Relaxed structures: TaRh7

In TaRh7, one Rh atom in 28 (next to 12 Rh) was replaced by Fe, Ru or Ir. All runs used one cell of 32 atoms, in which the atoms and the lattice relaxed.

TaRh7 (Fm-3m), relaxed in PBEsol:
{"group": "Fm-3m", "cell": {"a": 7.631}, "sites": [["Rh", "4b", 0, 0, 0.5], ["Rh", "24d", 0, 0.25, 0.25], ["Ta", "4a", 0, 0, 0]]}

Fe substituting for Rh (next to 12 Rh) in TaRh7 (Fm-3m), 1 in 28, spin-polarized, relaxed in r2SCAN:
{"group": "Pm-3m", "cell": {"a": 7.666}, "sites": [["Fe", "1b", 0.5, 0.5, 0.5], ["Rh", "3d", 0, 0, 0.5], ["Rh", "12i", 0, 0.2506, 0.2506], ["Rh", "12j", 0.2502, 0.2502, 0.5], ["Ta", "1a", 0, 0, 0], ["Ta", "3c", 0, 0.5, 0.5]]}

Fe substituting for Rh (next to 12 Rh) in TaRh7 (Fm-3m), 1 in 28, spin-polarized, relaxed in PBEsol:
{"group": "Pm-3m", "cell": {"a": 7.623}, "sites": [["Fe", "1b", 0.5, 0.5, 0.5], ["Rh", "3d", 0, 0, 0.5], ["Rh", "12i", 0, 0.2504, 0.2504], ["Rh", "12j", 0.2507, 0.2507, 0.5], ["Ta", "1a", 0, 0, 0], ["Ta", "3c", 0, 0.5, 0.5]]}

Ru substituting for Rh (next to 12 Rh) in TaRh7 (Fm-3m), 1 in 28, relaxed in r2SCAN:
{"group": "Pm-3m", "cell": {"a": 7.667}, "sites": [["Rh", "3d", 0, 0, 0.5], ["Rh", "12i", 0, 0.25, 0.25], ["Rh", "12j", 0.2515, 0.2515, 0.5], ["Ru", "1b", 0.5, 0.5, 0.5], ["Ta", "1a", 0, 0, 0], ["Ta", "3c", 0, 0.5, 0.5]]}

Ru substituting for Rh (next to 12 Rh) in TaRh7 (Fm-3m), 1 in 28, relaxed in PBEsol:
{"group": "Pm-3m", "cell": {"a": 7.63}, "sites": [["Rh", "3d", 0, 0, 0.5], ["Rh", "12i", 0, 0.25, 0.25], ["Rh", "12j", 0.2514, 0.2514, 0.5], ["Ru", "1b", 0.5, 0.5, 0.5], ["Ta", "1a", 0, 0, 0], ["Ta", "3c", 0, 0.5, 0.5]]}

Ir substituting for Rh (next to 12 Rh) in TaRh7 (Fm-3m), 1 in 28, relaxed in r2SCAN:
{"group": "Pm-3m", "cell": {"a": 7.671}, "sites": [["Ir", "1b", 0.5, 0.5, 0.5], ["Rh", "3d", 0, 0, 0.5], ["Rh", "12i", 0, 0.2499, 0.2499], ["Rh", "12j", 0.2509, 0.2509, 0.5], ["Ta", "1a", 0, 0, 0], ["Ta", "3c", 0, 0.5, 0.5]]}

Ir substituting for Rh (next to 12 Rh) in TaRh7 (Fm-3m), 1 in 28, relaxed in PBEsol:
{"group": "Pm-3m", "cell": {"a": 7.633}, "sites": [["Ir", "1b", 0.5, 0.5, 0.5], ["Rh", "3d", 0, 0, 0.5], ["Rh", "12i", 0, 0.2499, 0.2499], ["Rh", "12j", 0.2508, 0.2508, 0.5], ["Ta", "1a", 0, 0, 0], ["Ta", "3c", 0, 0.5, 0.5]]}
